Relaxed structures: Hf2TiVO8

One point defect at a time was put into Hf2TiVO8: O vacancy (next to 2 Hf and 1 Ti); O vacancy (next to 2 Hf and 1 V); V-on-Hf antisite. The perfect cell has 24 atoms. Its lattice was held, and the atoms relaxed.

Hf2TiVO8 (P2/m), spin-polarized, relaxed in PBEsol:
{"group": "P2/m", "cell": {"a": 4.675, "b": 3.086, "c": 9.351, "beta": 90.47}, "sites": [["Hf", "2m", 0.4993, 0, 0.7528], ["O", "2m", 0.1828, 0, 0.9087], ["O", "2m", 0.1879, 0, 0.406], ["O", "2n", 0.2914, 0.5, 0.1441], ["O", "2n", 0.2953, 0.5, 0.6493], ["Ti", "1f", 0, 0.5, 0.5], ["V", "1b", 0, 0.5, 0]]}

A neutral O vacancy (next to 2 Hf and 1 Ti) in Hf2TiVO8 (P2/m), 24-atom cell, spin-polarized, relaxed in PBEsol:
23
Lattice="-4.6751 -3.0859 0.019 4.6751 -3.0859 -0.019 -0.0379 -3.0859 9.3505" pbc="T T T"
V 0.012 -4.629 0.02
O 3.846 -3.134 0.914
O -0.829 -3.038 0.933
O 1.426 -1.543 1.336
O 1.411 -4.629 1.419
Hf 2.321 -3.042 2.242
Hf -2.354 -3.129 2.261
O -1.423 -4.629 3.31
O 0.859 -6.144 3.764
O 0.859 -3.114 3.764
Ti 0.066 -4.629 4.569
Ti -0.007 -7.715 4.85
O -0.978 -6.262 5.478
O -0.978 -2.996 5.478
O -3.298 -4.629 6.072
O 1.271 -4.629 6.087
Hf -2.378 -6.189 7.086
Hf 2.297 -6.154 7.067
O -1.391 -4.629 7.939
O -1.422 -7.715 8.012
O -3.835 -6.151 8.526
O 0.84 -6.192 8.507
V -0.052 -4.629 9.308

A neutral O vacancy (next to 2 Hf and 1 V) in Hf2TiVO8 (P2/m), 24-atom cell, spin-polarized, relaxed in PBEsol:
23
Lattice="-4.6751 -3.0859 0.019 4.6751 -3.0859 -0.019 -0.0379 -3.0859 9.3505" pbc="T T T"
V 0.008 -1.543 0.005
O -0.839 -3.1 0.899
O 3.836 -3.072 0.88
O 1.383 -1.543 1.394
Hf -2.294 -3.132 2.329
Hf 2.381 -3.04 2.31
O 3.278 -4.629 3.214
O -1.464 -4.629 3.325
O 0.849 -6.083 3.731
O 0.849 -3.174 3.731
Ti 0.099 -4.629 4.63
Ti 4.538 -4.629 4.73
O -0.936 -6.23 5.53
O -0.936 -3.028 5.53
O -3.323 -4.629 6.031
O 1.28 -4.629 6.106
Hf 2.275 -6.191 7.045
Hf -2.4 -6.152 7.064
O -1.423 -7.715 7.949
O -1.355 -4.629 7.926
O 0.921 -6.234 8.599
O -3.754 -6.11 8.618
V -0.108 -7.715 9.272

A neutral V-on-Hf antisite in Hf2TiVO8 (P2/m), 24-atom cell, spin-polarized, relaxed in PBEsol:
24
Lattice="-4.6751 -3.0859 0.019 4.6751 -3.0859 -0.019 -0.0379 -3.0859 9.3505" pbc="T T T"
V 0.037 -4.606 0.07
V 0.037 -1.565 0.07
O 3.778 -3.086 0.82
O -0.918 -3.086 0.987
O 1.387 -4.752 1.371
O 1.387 -1.419 1.371
V -2.312 -3.086 2.274
Hf 2.379 -3.086 2.339
O 3.222 -4.746 3.211
O -1.453 -4.512 3.23
O 0.841 -6.172 3.703
O 0.875 -3.086 3.764
Ti 0.004 -4.65 4.639
Ti -4.671 -4.608 4.658
O -0.965 -6.172 5.456
O -0.855 -3.086 5.57
O 1.345 -4.692 6.057
O -3.33 -4.566 6.076
Hf -2.439 -6.172 7.022
Hf 2.422 -6.172 7.067
O -1.403 -7.644 8.018
O -1.403 -4.7 8.018
O -3.924 -6.172 8.508
O 0.865 -6.172 8.575
